Relaxed structures: ZrTiO4

In ZrTiO4, every Zr atom was replaced by V, Nb or Ta. Each began in the structure of ZrTiO4, and the atoms and the lattice relaxed within its symmetry.

VTiO4 (Cmmm), held on the lattice of ZrTiO4, spin-polarized, relaxed in PBEsol (VASP):
{"group": "Cmmm", "cell": {"a": 6.641, "b": 6.707, "c": 3.108}, "sites": [["O", "4g", 0.1852, 0, 0], ["O", "4j", 0, 0.3077, 0.5], ["Ti", "2b", 0, 0.5, 0], ["V", "2d", 0, 0, 0.5]]}
